Relaxed structures: V2Se3

Films of V2Se3 with (010) faces were cut to different thicknesses. Each has the bulk's composition, and bare surfaces. The in-plane lattice was held at the bulk's, and all atoms relaxed.

The (010) surface of V2Se3 (P21/m), 6.5 Å film, relaxed in PBEsol:
20
Lattice="8.6339 0.0027 0 -1.5169 6.0683 0 0 0 17.9024" pbc="T T F"
Se 2.377 2.765 6.152
Se -1.133 4.908 6.177
Se 4.146 5.843 6.316
V 1.195 0.809 6.952
V 4.073 1.392 7.114
V 6.093 5.464 8.127
Se 8.136 1.735 8.185
Se 5.33 3.046 8.152
V 3.238 4.263 8.202
Se 1.315 5.911 8.345
Se 5.802 0.159 9.558
V 3.879 1.807 9.7
Se -1.019 4.335 9.717
V 1.024 0.606 9.775
Se 1.787 3.024 9.751
V 3.044 4.678 10.788
V 5.922 5.261 10.95
Se 2.971 0.227 11.586
Se 8.25 1.162 11.725
Se 4.74 3.305 11.75

The (010) surface of V2Se3 (P21/m), 8.2 Å film, relaxed in PBEsol:
25
Lattice="8.6339 0.0027 0 -1.5169 6.0683 0 0 0 19.5363" pbc="T T F"
Se 2.116 2.882 6.012
Se -1.223 5.024 6.175
Se 4.065 5.934 6.478
V 1.135 0.918 6.983
V 3.925 1.646 6.971
V 3.25 4.043 7.981
Se 5.385 2.987 8.149
Se 8.004 1.717 8.205
V 6.04 5.446 8.165
Se 1.373 6.004 8.217
V 0.948 0.666 9.768
V 3.973 1.796 9.769
Se 1.9 3.04 9.768
Se -1.061 4.445 9.768
Se 4.131 5.801 9.768
Se 8.005 1.717 11.331
Se 1.373 6.004 11.32
Se 5.385 2.987 11.388
V 6.04 5.446 11.372
V 3.249 4.042 11.555
V 1.135 0.918 12.553
V 3.925 1.645 12.565
Se 4.065 5.933 13.058
Se -1.224 5.025 13.362
Se 2.117 2.882 13.525

The (010) surface of V2Se3 (P21/m), 8.2 Å film, relaxed in r2SCAN:
25
Lattice="8.8563 -0.1126 0 -1.6371 6.1985 0 0 0 19.5363" pbc="T T F"
Se 2.2 2.812 5.923
Se -1.354 5.161 6.083
Se 4.054 5.979 6.412
V 3.997 1.597 6.947
V 1.131 0.91 6.976
V 3.333 4.025 7.863
V 6.131 5.547 7.993
Se 5.455 2.958 8.108
Se 8.232 1.682 8.172
Se 1.274 6.118 8.201
V 0.948 0.729 9.774
V 4.077 1.713 9.779
Se 2.055 3.065 9.768
Se 7.537 4.561 9.766
Se 4.169 5.792 9.769
Se 1.272 6.108 11.336
Se 8.233 1.683 11.369
Se 5.461 2.961 11.433
V 6.135 5.548 11.542
V 3.336 4.027 11.669
V 1.129 0.899 12.561
V 4.001 1.591 12.581
Se 4.056 5.98 13.125
Se -1.355 5.15 13.453
Se 2.202 2.808 13.6

The (010) surface of V2Se3 (P21/m), 9.8 Å film, relaxed in PBEsol:
30
Lattice="8.6339 0.0027 0 -1.5169 6.0683 0 0 0 21.1703" pbc="T T F"
Se 2.148 2.906 6.005
Se -1.225 5.137 6.153
Se 4.121 5.951 6.445
V 1.168 0.972 7.027
V 3.974 1.65 6.955
V 3.266 4.06 7.928
Se 5.429 3.039 8.094
V 6.067 5.482 8.217
Se 1.412 5.986 8.201
Se 8.041 1.746 8.287
V 3.919 1.84 9.559
Se -1.006 4.476 9.745
Se 4.146 5.843 9.733
V 1.077 0.702 9.755
Se 1.92 3.143 9.781
Se 2.971 0.227 11.438
Se 8.123 1.593 11.425
Se 5.197 2.927 11.39
V 6.04 5.367 11.415
V 3.199 4.23 11.612
Se -0.924 4.323 12.883
Se 5.705 0.083 12.969
V 1.05 0.588 12.953
Se 1.688 3.031 13.077
V 3.851 2.01 13.243
V 5.95 5.098 14.143
V 3.143 4.419 14.215
Se 2.996 0.118 14.725
Se 8.342 0.933 15.017
Se 4.969 3.163 15.165

The (010) surface of V2Se3 (P21/m), 9.8 Å film, relaxed in r2SCAN:
30
Lattice="8.8563 -0.1126 0 -1.6371 6.1985 0 0 0 21.1703" pbc="T T F"
Se 2.289 2.782 5.864
Se -1.309 5.231 5.992
Se 4.183 5.924 6.327
V 4.094 1.482 6.869
V 1.307 0.89 7.004
V 3.323 3.941 7.782
V 6.246 5.707 7.857
Se 5.483 2.974 7.98
Se 1.423 5.849 8.028
Se -0.501 1.897 8.172
V 3.96 1.589 9.338
V 1.357 0.858 9.477
Se 7.477 4.752 9.716
Se 4.222 5.861 9.674
Se 2.155 3.198 9.804
Se 5.065 2.887 11.366
Se 2.998 0.223 11.497
Se -0.258 1.333 11.455
V 5.863 5.227 11.693
V 3.26 4.495 11.832
Se -1.136 4.3 12.998
Se 5.796 0.235 13.142
Se 1.736 3.11 13.19
V 0.974 0.378 13.313
V 3.896 2.143 13.389
V 5.913 5.194 14.166
V 3.126 4.603 14.301
Se 3.036 0.16 14.843
Se 8.528 0.853 15.179
Se 4.93 3.302 15.306

The (010) surface of V2Se3 (P21/m), 11.4 Å film, relaxed in PBEsol:
35
Lattice="8.6339 0.0027 0 -1.5169 6.0683 0 0 0 22.8043" pbc="T T F"
Se 2.13 2.9 6.096
Se -1.225 5.012 6.141
Se 4.087 5.947 6.427
V 1.126 0.887 6.99
V 3.954 1.625 6.982
V 3.258 4.094 8.008
Se 5.405 3.024 8.1
V 6.069 5.465 8.132
Se 7.999 1.733 8.212
Se 1.387 5.953 8.196
V 3.892 1.817 9.582
V 1.002 0.673 9.655
Se 1.85 3.105 9.741
Se 4.153 5.866 9.718
Se -1.059 4.454 9.769
Se 2.935 0.21 11.402
Se 8.132 1.575 11.402
Se 5.225 2.859 11.402
V 3.258 4.167 11.402
V 6.016 5.366 11.403
Se -1.059 4.454 13.035
V 1.002 0.673 13.149
Se 1.85 3.105 13.063
Se 4.152 5.866 13.086
V 3.892 1.817 13.222
Se 8 1.733 14.592
Se 1.387 5.953 14.608
Se 5.405 3.024 14.704
V 6.068 5.465 14.672
V 3.258 4.094 14.796
V 1.126 0.888 15.815
V 3.954 1.625 15.823
Se 4.087 5.947 16.377
Se 2.13 2.901 16.709
Se -1.225 5.012 16.663

The (010) surface of V2Se3 (P21/m), 11.4 Å film, relaxed in r2SCAN:
35
Lattice="8.8563 -0.1126 0 -1.6371 6.1985 0 0 0 22.8043" pbc="T T F"
Se 2.19 2.806 5.931
Se 7.5 5.01 6.04
Se 4.093 5.988 6.342
V 4.029 1.584 6.907
V 1.142 0.85 6.955
V 3.293 4.031 7.793
Se 5.455 3.022 8.016
V 6.19 5.573 7.969
Se 8.226 1.713 8.107
Se 1.336 6.024 8.119
V 1.031 0.738 9.508
V 3.932 1.757 9.48
Se 4.188 5.869 9.649
Se 1.971 3.166 9.694
Se 7.597 4.547 9.729
Se 2.972 0.23 11.402
Se 8.382 1.45 11.402
Se 5.252 2.787 11.402
V 3.402 4.257 11.402
V 6.021 5.404 11.402
Se 1.971 3.166 13.11
Se 7.597 4.547 13.075
Se 4.188 5.869 13.156
V 1.031 0.738 13.296
V 3.932 1.757 13.324
Se 8.226 1.713 14.697
Se 1.336 6.024 14.685
Se 5.455 3.022 14.788
V 6.19 5.573 14.835
V 3.293 4.031 15.011
V 1.142 0.85 15.849
V 4.029 1.584 15.898
Se 4.093 5.988 16.462
Se 7.5 5.01 16.764
Se 2.19 2.806 16.873
